Relaxed structures: Nb2CO

In Nb2CO, every Nb atom was replaced by V, Ta or W. Each began in the structure of Nb2CO, and the atoms and the lattice relaxed within its symmetry.

V2CO (P-6m2), relaxed in PBE (VASP):
{"group": "P-6m2", "cell": {"a": 2.764, "c": 5.442}, "sites": [["C", "1a", 0, 0, 0], ["O", "1b", 0, 0, 0.5], ["V", "2h", "1/3", "2/3", 0.2417]]}

W2CO (P-6m2), held on the lattice of Nb2CO, relaxed in PBE (VASP):
{"group": "P-6m2", "cell": {"a": 2.987, "c": 5.886}, "sites": [["C", "1a", 0, 0, 0], ["O", "1b", 0, 0, 0.5], ["W", "2h", "1/3", "2/3", 0.2235]]}
